Relaxed structures: GeSi2

In GeSi2, one Si atom in 16 (site 8 of 8) was replaced by B, Ga or As. All runs used one cell of 24 atoms, in which the atoms and the lattice relaxed.

GeSi2 (Cm), relaxed in PBEsol (GPAW):
{"group": "Cm", "cell": {"a": 20.26, "b": 3.902, "c": 6.757, "beta": 109.48}, "sites": [["Ge", "2a", 0.2072, 0, 0.5345], ["Ge", "2a", 0.2488, 0.5, 0.7539], ["Ge", "2a", 0.3765, 0.5, 0.8811], ["Ge", "2a", 0.4176, 0.5, 0.5795], ["Si", "2a", 0.0414, 0.5, 0.2094], ["Si", "2a", 0.0439, 0, 0.7102], ["Si", "2a", 0.0818, 0, 0.4137], ["Si", "2a", 0.0829, 0.5, 0.9184], ["Si", "2a", 0.2068, 0.5, 0.0458], ["Si", "2a", 0.2504, 0, 0.2445], ["Si", "2a", 0.3742, 0, 0.3693], ["Si", "2a", 0.4184, 0, 0.0896]]}

B substituting for Si (site 8 of 8) in GeSi2 (Cm), 1 in 16, relaxed in PBEsol (GPAW):
24
Lattice="-2.2168 -3.8484 6.2841 2.2124 -3.8419 -6.2817 10.0287 1.9282 0.0213" pbc="T T T"
Si 6.664 -3.841 -4.66
Ge 10.09 -1.917 -4.61
Si 5.519 -1.907 -3.968
Si 8.875 -3.831 -3.88
Si 2.271 -3.842 -3.671
Ge 5.568 -5.709 -1.571
B 2.175 -3.846 -1.578
Si 9.029 -3.822 -1.555
Ge 5.514 -1.971 -1.592
Si 8.993 -0.02 -1.577
Si 1.235 -5.577 -0.856
Si 1.218 -2.109 -0.864
Ge 4.154 -3.846 -0.834
Ge 7.804 -1.932 -0.794
Ge 4.41 0.016 -0.763
Si 1.086 -5.799 1.539
Si 1.089 -1.895 1.539
Si 4.429 -3.843 1.559
Ge 7.831 -1.922 1.634
Si 3.31 -1.928 2.325
Si 0.075 -3.845 2.388
Si 6.638 -3.849 2.371
Si -0.063 -3.848 4.734
Ge 5.671 -1.909 5.524

Ga substituting for Si (site 8 of 8) in GeSi2 (Cm), 1 in 16, relaxed in PBEsol (GPAW):
24
Lattice="-2.2484 -3.9104 6.39 2.2445 -3.9038 -6.3874 10.1548 1.9586 0.0152" pbc="T T T"
Ge 10.165 -1.949 -4.76
Si 6.757 -3.903 -4.743
Si 2.289 -3.903 -4.002
Si 8.995 -3.898 -3.954
Si 5.614 -1.947 -4.031
Ga 2.211 -3.91 -1.605
Si 9.063 -3.922 -1.596
Ge 5.647 -1.958 -1.624
Si 9.088 0.018 -1.588
Si 1.107 -5.882 -0.794
Si 1.123 -1.927 -0.788
Ge 7.949 -1.942 -0.805
Ge 4.465 0 -0.764
Ge 4.475 -3.893 -0.735
Si 1.12 -5.874 1.572
Ge 7.916 -1.952 1.648
Si 1.122 -1.943 1.573
Si 4.532 -3.906 1.66
Si 0.05 -3.907 2.415
Si 3.364 -1.953 2.353
Si 6.76 -3.907 2.453
Si -0.042 -3.91 4.797
Ge 3.362 -1.944 4.754
Ge 5.648 -1.96 5.568

As substituting for Si (site 8 of 8) in GeSi2 (Cm), 1 in 16, relaxed in PBEsol (GPAW):
24
Lattice="-2.2613 -3.9125 6.3916 2.2649 -3.914 -6.3913 10.1023 1.9521 -0.0286" pbc="T T T"
Si 6.747 -3.918 -4.764
Ge 10.102 -1.961 -4.78
Si 2.302 -3.915 -4.058
Si 5.621 -1.966 -4.056
Si 8.974 -3.924 -3.985
Ge 5.61 -1.942 -1.667
As 2.198 -3.91 -1.604
Si 9.02 -3.917 -1.646
Si 9.011 -0.003 -1.65
Si 1.099 -5.943 -0.775
Ge 4.531 -3.914 -0.762
Ge 7.908 -1.964 -0.835
Si 1.091 -1.883 -0.779
Ge 4.462 -0.004 -0.77
Si 1.125 -5.86 1.589
Si 4.466 -3.915 1.634
Si 1.119 -1.967 1.584
Ge 7.859 -1.96 1.613
Si 3.352 -1.955 2.332
Si 0.04 -3.914 2.414
Si 6.704 -3.911 2.4
Ge 3.343 -1.974 4.724
Si -0.033 -3.913 4.778
Ge 5.646 -1.956 5.557
